Relaxed structures: Cr2Al

Films of Cr2Al with (110) faces were cut to different thicknesses. Each has the bulk's composition, and bare surfaces. The in-plane lattice was held at the bulk's, and all atoms relaxed.

The (110) surface of Cr2Al (I4/mmm), 4.1 Å film, relaxed in PBEsol (VASP) (doubtful):
6
Lattice="4.1313 0 0 -2.0657 4.2871 0 0 0 15.0692" pbc="T T F"
Al 2.066 0 6.317
Cr 0 1.607 6.644
Cr 2.066 2.68 6.644
Cr 2.066 1.607 8.425
Cr 0 2.68 8.425
Al 0 0 8.752

The (110) surface of Cr2Al (I4/mmm), 6.2 Å film, relaxed in PBEsol (VASP) (doubtful):
9
Lattice="4.1313 0 0 -2.0657 4.2871 0 0 0 17.1384" pbc="T T F"
Al 2.066 0 6.311
Cr 0 1.601 6.601
Cr 2.066 2.686 6.601
Al 0 0 8.569
Cr 2.066 1.588 8.569
Cr 0 2.699 8.569
Cr 0 1.601 10.537
Cr 2.066 2.686 10.537
Al 2.066 0 10.828

The (110) surface of Cr2Al (I4/mmm), 8.3 Å film, relaxed in PBEsol (VASP) (doubtful):
12
Lattice="4.1313 0 0 -2.0657 4.2871 0 0 0 19.2076" pbc="T T F"
Al 2.066 0 6.3
Cr 0 1.602 6.615
Cr 2.066 2.685 6.615
Cr 2.066 1.583 8.511
Cr 0 2.704 8.511
Al 0 0 8.605
Al 2.066 0 10.603
Cr 0 1.583 10.696
Cr 2.066 2.704 10.696
Cr 2.066 1.602 12.592
Cr 0 2.685 12.592
Al 0 0 12.907

The (110) surface of Cr2Al (I4/mmm), 10.3 Å film, relaxed in PBEsol (VASP) (doubtful):
15
Lattice="4.1313 0 0 -2.0657 4.2871 0 0 0 21.2768" pbc="T T F"
Al 2.066 0 6.29
Cr 0 1.605 6.608
Cr 2.066 2.682 6.608
Cr 2.066 1.582 8.528
Cr 0 2.705 8.528
Al 0 0 8.587
Al 2.066 0 10.638
Cr 0 1.584 10.638
Cr 2.066 2.703 10.638
Al 0 0 12.69
Cr 2.066 1.582 12.749
Cr 0 2.705 12.749
Cr 0 1.605 14.668
Cr 2.066 2.682 14.668
Al 2.066 0 14.987
